Crystal record: TaTiCo6 (Pmm2)

This crystal was modelled from TaNbCo6 (Pmm2) by replacing Nb by Ti.

Method
The geometry is from r2SCAN (500 eV cutoff) under symmetry constraints. Values from PBEsol and the machine-learned potential MACE-MPA-0 follow a separate relaxation.

Computing times, on virtual CPUs of a shared AMD EPYC server
Method | k-points | One run
r2SCAN | 9×7×8 | 3.1 min on 2 CPUs
PBEsol | 9×7×8 | 1.7 min on 2 CPUs
r2SCAN (second run) | 9×7×8 | 1.7 min on 2 CPUs
MACE-MPA-0 | n/a | under 1 s on 1 CPU
PBEsol+DMFT (w2dynamics) | 8×8×8 | not given
One run is the wall time to compute the 8-atom cell from scratch, at fixed geometry with those k-points, plus any analysis of its bands, orbitals and charges, which differs between methods. DMFT's k-points and times are for primitive cells, which can have fewer atoms, and one run covers its bands and all the iterations of its loop.

r2SCAN tends to overstate a metal's moments. The density of states is a broadened average over interpolated bands, and can be 20% or more from the value at the Fermi level itself. The spins were started parallel, and another order may lie lower.

Properties
Property | r2SCAN | PBEsol | MACE-MPA-0
Formation energy (eV/atom) | n/a | −0.214 | −0.177
Spin moment per atom (μB) | n/a | 0.56 | n/a
Volume per atom (Å³) | n/a | 11.51 | 12.02
Bulk modulus (GPa) | n/a | 233 | 198
Density of states at E_F (states/eV per atom) | n/a | 1.15 | n/a
Shear modulus (GPa) | n/a | 95 | 68
Debye temperature from elasticity (K) | n/a | 444 | 379
Highest phonon at Γ (cm⁻¹) | n/a | 276 | 244

Dynamical mean-field theory (PBEsol+DMFT in w2dynamics; U = 7.3 eV and J = 0.88 eV on Co d; U = 3.7 eV and J = 0.57 eV on Ti d) describes the paramagnet at 600 K. Such results depend on U and J. The paramagnet is a Fermi liquid. It has a mass enhancement of 1.8 and no large unscreened d moment.

Stability
At 0 K, PBEsol finds no imaginary vibration at the zone centre.

Structure
The crystal is orthorhombic (Pmm2). Its primitive cell in extended XYZ format, in Å:
8
Lattice="4.1731 0 0 0 4.9385 0 0 0 4.6846" pbc="T T T"
Co 0 2.469 4.525
Co 2.087 0 1.604
Co 0 1.294 2.38
Co 0 3.645 2.38
Co 2.087 1.206 3.71
Co 2.087 3.732 3.71
Ti 2.087 2.469 1.24
Ta 0 0 0.145